Relaxed structures: NaLiNb2Se4

One point defect at a time was put into NaLiNb2Se4: Na vacancy; Nb vacancy; Nb interstitial. The perfect cell has 32 atoms. Its lattice was held, and the atoms relaxed.

A neutral Na vacancy in NaLiNb2Se4 (P-3m1), 32-atom cell, relaxed in r2SCAN (VASP):
{"group": "P-3m1", "cell": {"a": 7.085, "c": 14.174}, "sites": [["Li", "1b", 0, 0, 0.5], ["Li", "3f", 0, 0.5, 0.5], ["Na", "3e", 0, 0.5, 0], ["Nb", "2c", 0, 0, 0.2632], ["Nb", "6i", 0.0022, 0.5011, 0.2634], ["Se", "2d", "1/3", "2/3", 0.6215], ["Se", "2d", "1/3", "2/3", 0.8519], ["Se", "6i", 0.1658, 0.3316, 0.1475], ["Se", "6i", 0.1666, 0.3332, 0.3794]]}

A neutral Na vacancy in NaLiNb2Se4 (P-3m1), 32-atom cell, relaxed in PBEsol (GPAW):
{"group": "P-3m1", "cell": {"a": 6.989, "c": 14.206}, "sites": [["Li", "1b", 0, 0, 0.5], ["Li", "3f", 0, 0.5, 0.5], ["Na", "3e", 0, 0.5, 0], ["Nb", "2c", 0, 0, 0.2639], ["Nb", "6i", 0.0022, 0.5011, 0.264], ["Se", "2d", "1/3", "2/3", 0.6213], ["Se", "2d", "1/3", "2/3", 0.8505], ["Se", "6i", 0.1656, 0.3312, 0.1485], ["Se", "6i", 0.1666, 0.3333, 0.3796]]}

A neutral Nb vacancy in NaLiNb2Se4 (P-3m1), 32-atom cell, relaxed in r2SCAN (VASP):
{"group": "P3m1", "cell": {"a": 7.085, "c": 14.174}, "sites": [["Li", "1a", 0, 0, 0.4968], ["Li", "3d", 0.0138, 0.5069, 0.4996], ["Na", "1a", 0, 0, 0.0019], ["Na", "3d", 0.0043, 0.5022, 0.001], ["Nb", "1a", 0, 0, 0.7372], ["Nb", "3d", 0.0252, 0.5126, 0.2625], ["Nb", "3d", 0.5004, 0.0009, 0.7374], ["Se", "1b", "1/3", "2/3", 0.6224], ["Se", "1b", "1/3", "2/3", 0.8529], ["Se", "1c", "2/3", "1/3", 0.1521], ["Se", "1c", "2/3", "1/3", 0.3726], ["Se", "3d", 0.1665, 0.333, 0.3799], ["Se", "3d", 0.1668, 0.3335, 0.1453], ["Se", "3d", 0.3332, 0.1666, 0.8537], ["Se", "3d", 0.3334, 0.1667, 0.6207]]}

A neutral Nb vacancy in NaLiNb2Se4 (P-3m1), 32-atom cell, relaxed in PBEsol (GPAW):
{"group": "P3m1", "cell": {"a": 6.989, "c": 14.206}, "sites": [["Li", "1a", 0, 0, 0.4993], ["Li", "3d", 0.0137, 0.5068, 0.4979], ["Na", "1a", 0, 0, 0.001], ["Na", "3d", 0.0052, 0.5026, 0.0019], ["Nb", "1a", 0, 0, 0.7364], ["Nb", "3d", 0.0224, 0.5112, 0.2638], ["Nb", "3d", 0.5003, 0.0006, 0.7365], ["Se", "1b", "1/3", "2/3", 0.6219], ["Se", "1b", "1/3", "2/3", 0.8514], ["Se", "1c", "2/3", "1/3", 0.1541], ["Se", "1c", "2/3", "1/3", 0.3733], ["Se", "3d", 0.1642, 0.3284, 0.3796], ["Se", "3d", 0.165, 0.33, 0.1474], ["Se", "3d", 0.3335, 0.1668, 0.852], ["Se", "3d", 0.3338, 0.1669, 0.6206]]}

A neutral Nb interstitial in NaLiNb2Se4 (P-3m1), 32-atom cell, relaxed in r2SCAN (VASP):
33
Lattice="7.0852 0 0 -3.5426 6.136 0 0 0 14.1745" pbc="T T T"
Na 1.713 3.03 0.014
Na 5.259 3.036 0.02
Na -0.062 6.104 0.014
Na 3.467 6.092 0.016
Se 3.476 2.007 2.039
Se -0.045 1.99 2.07
Se -1.842 5.102 2.07
Se 1.688 5.065 2.092
Nb 3.465 0.003 3.729
Nb 1.735 2.999 3.729
Nb 5.248 3.03 3.66
Nb 3.457 6.087 3.73
Se -0.158 2.019 5.414
Se 3.605 2.081 5.375
Se -1.873 4.99 5.414
Se 1.695 5.069 5.357
Li 1.806 1.043 6.125
Nb 3.332 6.014 7.129
Li 5.256 3.034 7.222
Li 1.761 3.343 7.222
Li 0.233 5.99 7.222
Se 1.709 0.987 8.752
Se -0.058 4.057 8.84
Se 5.262 0.988 8.867
Se 3.487 4.063 8.867
Nb 1.689 3.032 10.49
Nb 5.289 3.053 10.506
Nb -0.072 6.083 10.49
Nb 3.486 6.103 10.492
Se 1.707 0.986 12.125
Se 5.251 0.987 12.137
Se 3.481 4.054 12.137
Se -0.05 4.062 12.163

A neutral Nb interstitial in NaLiNb2Se4 (P-3m1), 32-atom cell, relaxed in PBEsol (GPAW):
33
Lattice="6.9886 0 0 -3.4943 6.0523 0 0 0 14.2063" pbc="T T T"
Na 1.691 2.993 0.012
Na 5.187 2.995 0.017
Na -0.057 6.02 0.012
Na 3.417 6.008 0.011
Se -0.031 1.963 2.098
Se 3.432 1.981 2.07
Se -1.81 5.044 2.098
Se 1.671 5 2.133
Nb 5.188 2.995 3.675
Nb 3.419 0.007 3.76
Nb 1.716 2.958 3.76
Nb 3.424 6.012 3.759
Se -0.163 1.999 5.436
Se 3.582 2.068 5.387
Se -1.845 4.912 5.436
Se 1.678 5.004 5.373
Li 1.8 1.039 6.136
Nb 3.293 5.936 7.145
Li 1.711 3.286 7.227
Li 0.206 5.891 7.227
Li 5.18 2.991 7.255
Se 1.677 0.968 8.77
Se 5.185 0.968 8.879
Se -0.064 3.998 8.862
Se 3.431 4.007 8.879
Nb 1.661 2.985 10.498
Nb 5.209 3.007 10.512
Nb -0.079 5.998 10.498
Nb 3.44 6.021 10.499
Se 1.681 0.971 12.132
Se 5.175 0.97 12.135
Se 3.428 3.997 12.135
Se -0.054 4.004 12.164
